Tetragonal BaLa2Au from first principles

BaLa2Au was derived from BaLa2Ag (P4mm) by replacing Ag by Au.

Method
The geometry is from r2SCAN (our DFT code, 500 eV cutoff) under symmetry constraints. Values from the hybrid HSE06 (our DFT code) follow a separate relaxation.

Computing times, on virtual CPUs of a shared AMD EPYC server
Method | k-points | One run
r2SCAN (our DFT code) | 10×10×4 | 56 s on 1 CPU
r2SCAN (VASP) | 10×10×4 | not given
r2SCAN+SOC (our DFT code) | 10×10×4 | 2 min on 1 CPU
HSE06 (our DFT code) | 8×8×3 | 2.1 min on 2 CPUs
One run is the wall time to compute the 4-atom cell from scratch, at fixed geometry with those k-points, plus any analysis of its bands, orbitals and charges, which differs between methods.

The plasma energy is the unscreened one, from the bands' slopes on the Fermi surface, which was sampled on a fine grid of its own, and not on the k-mesh. It is not the plasmon's energy, which is shifted by transitions between bands. Among metals that have been measured, Drude fits to optical data mostly come within 10% of such values for simple and noble metals. They are up to about 40% lower for transition metals and their compounds, and lower still for strongly correlated ones. The mean over directions is a root mean square. Spin-orbit coupling can matter with Au: in tests on metals with 5d elements, it lowered the plasma energy by 5% typically and 17% at most. The product ρλ of resistivity and mean free path follows from the Fermi surface alone, which was sampled on a fine grid of its own, and not on the k-mesh. It assumes one mean free path λ for all electrons, and gives neither ρ nor λ by itself. The smaller it is, the less resistivity a thin film's or wire's surfaces add. As a guide to real films it is rough: among metals that have been measured, fits to resistivity against thickness match it for some, and are larger for most, at times tenfold. The mean over directions is a harmonic one. Spin-orbit coupling can matter with Au: in tests on W and Pt, it raised ρλ by 10 to 25%. HSE06 tends to make a metal's bands too wide and its moments too large, so a GGA is often nearer to measurement.

Structure
The crystal is tetragonal (P4mm). Its primitive cell in JSON:
{"lattice_angstrom": [[3.901, 0.0, 0.0], [0.0, 3.901, 0.0], [0.0, 0.0, 9.5307]], "species": ["Au", "Ba", "La", "La"], "fractional": [[0.5, 0.5, 0.24], [0.0, 0.0, 0.0113], [0.0, 0.0, 0.4027], [0.5, 0.5, 0.66]]}

Stability
At 0 K, PBEsol in our DFT code finds an imaginary vibration in a supercell of 128 atoms, which may only come from too few k-points, though HSE06 finds no imaginary vibration at the zone centre.

Properties
Property | r2SCAN | HSE06
Formation energy (eV/atom) | −0.363 | −0.314
Volume per atom (Å³) | 36.26 | 37.10
Drude plasma energy (mean over directions), in eV | 3.27 | n/a
Resistivity times mean free path, ρλ (mean over directions), in 10⁻¹⁶ Ω m² | 16.6 | n/a

It has no band gap in r2SCAN. It has none in HSE06 either. Local-orbital WC in the program SIESTA disagrees on the volume per atom, giving 33.52 Å³. PBEsol in our DFT code disagrees on the volume per atom, giving 33.56 Å³.